Crystal record: LaIn2BiTeS3 (Pm)

This crystal was built from LaIn2BiTe4 (P2/m) by replacing 75% of the Te by S in an ordered pattern.

How was it computed?
r2SCAN: meta-GGA DFT (our DFT code), gave the structure
HSE06: hybrid DFT (PySCF), at the r2SCAN geometry
PBEsol: plane-wave DFT (our DFT code), relaxed for itself

Computing times, on virtual CPUs of a shared AMD EPYC server
Method | k-points | One run
r2SCAN (our DFT code) | 4×6×4 | 87 s on 1 CPU
PBEsol (our DFT code) | 4×6×4 | 47 s on 1 CPU
r2SCAN+SOC (our DFT code) | 4×6×4 | 88 s on 2 CPUs
LMBJ (VASP) | 4×6×4 | not given
B3PW91 (VASP) | 2×3×2 | not given
HSE06 (PySCF) | 2×3×2 | not given
One run is the wall time to compute the 8-atom cell from scratch, at fixed geometry with those k-points, plus any analysis of its bands, orbitals and charges, which differs between methods.

Spin-orbit coupling is left out of the properties listed below, though the crystal holds Bi and Te. The formation energy's elemental references include the S8 molecule.

Where are the atoms?
The crystal is monoclinic (Pm). Its primitive cell in fractional coordinates:
a, b, c = 7.332, 4.3, 8.195 Å; α, β, γ = 90°, 110.16°, 90°
In 0.9723 0.5 0.4473
In 0.5212 0 0.4898
Te 0.2486 0 0.7568
S 0.7455 0 0.2158
S 0.2283 0.5 0.2463
S 0.7634 0.5 0.8242
La 0.0044 0 0.0306
Bi 0.5163 0.5 0.9891

What does the calculation predict?
Property | r2SCAN | HSE06 | PBEsol
Band gap (eV) | 0.70 | 0.90 | 0.31
Formation energy (eV/atom) | −0.968 | n/a | −0.819
Volume per atom (Å³) | 30.32 | n/a | 28.46
Bulk modulus (GPa) | n/a | n/a | 30

In r2SCAN the gap is indirect; the valence edge is mainly In s, Te p and S p; the conduction edge is mainly Bi p and In p. The hybrid B3PW91 in the program VASP disagrees on the band gap, giving 1.30 eV. r2SCAN+SOC in our DFT code disagrees on the band gap, giving 0.00 eV.

What is known of its stability?
At 0 K, r2SCAN finds no imaginary vibration at the zone centre, though the machine-learned potential PET-OMat-S finds a vibration that is very soft or unstable. Its r2SCAN energy of mixing from LaIn2BiTe4 and LaIn2BiS4 in the P2/m structure is −12 meV/atom.